AgIO3 (R3m)

AgIO3 was derived from KIO3 (R3c) by replacing K by Cs, then replacing Cs by Ag.

How was it computed?
r2SCAN: meta-GGA DFT (our DFT code), gave the structure
G0W0@PBE: many-body GW (VASP), at the r2SCAN geometry
PBEsol: plane-wave DFT (our DFT code), relaxed for itself

Computing times, on virtual CPUs of a shared AMD EPYC server
Method | k-points | One run
r2SCAN (our DFT code) | 6×6×6 | 35 s on 1 CPU
PBEsol (our DFT code) | 6×6×6 | 19 s on 1 CPU
r2SCAN+D4 (our DFT code) | 6×6×6 | 16 s on 1 CPU
HSE06 (VASP) | 3×3×3 | not given
DD-r2SCANH (VASP) | 3×3×3 | not given
G0W0@PBE (VASP) | 4×4×4 | not given
evGW0@r2SCAN (VASP) | 4×4×4 | not given
G0W0+BSE (VASP) | 7×7×7 | not given
One run is the wall time to compute the 5-atom cell from scratch, at fixed geometry with those k-points, plus any analysis of its bands, orbitals and charges, which differs between methods. One run of DD-r2SCANH (VASP) leaves out the run for its permittivity. The time of a method with +BSE in its name includes its semilocal bands and screening, but not the run whose gap it borrows.

A machine-learned potential finds that this structure, once disturbed, distorts and gains at least 62 meV per atom. The G0W0@PBE gap is rough, as its basis and k-mesh aren't fully converged. Spin-orbit coupling is left out of the properties listed below, though the crystal holds I. The formation energy's elemental references include the I2 molecule.

What does the calculation predict?
Property | r2SCAN | G0W0@PBE | PBEsol
Band gap (eV) | 2.22 | 3.01 | 1.75
Formation energy (eV/atom) | −0.241 | n/a | −0.245
Volume per atom (Å³) | 17.53 | n/a | 17.04
Mean static permittivity | 10.3 | n/a | 12.9

In r2SCAN the gap is indirect; the valence edge is mainly O p and I p; the conduction edge is mainly Ag s. In VASP, PBEsol gives a formation energy of −0.295 eV/atom (while in our DFT code it gives −0.245 eV/atom). The self-consistent evGW0@r2SCAN in the program VASP gives a band gap of 3.39 eV. Local-orbital LDA in the program SIESTA disagrees on the band gap, giving 0.14 eV. The hybrid DD-r2SCANH in the program VASP disagrees on the band gap, giving 4.42 eV. Excitons were added by the Bethe-Salpeter equation (G0W0+BSE, in VASP), on r2SCAN bands moved rigidly to the gap of G0W0@PBE. In tests, such excitons' binding energies lay 10 to 90% above those of published calculations. The ions are held still. In a polar crystal their screening weakens the real binding, at times severalfold if it is well under 1 eV. In G0W0+BSE, the lowest direct exciton's binding energy is 1.03 eV. The binding energy counts from the smallest direct gap, and that exciton is dark or weak.

What is known of its stability?
At 0 K, r2SCAN finds it unstable, with imaginary vibration at the zone centre (down to 74i cm⁻¹).

Where are the atoms?
The crystal is trigonal, R3m (No. 160, hexagonal axes), with a = 5.973 Å, c = 8.510 Å. Its sites are O 9b (0.0219, 0.5110, 0.076); Ag 3a (0, 0, 0.931); I 3a (0, 0, 0.509).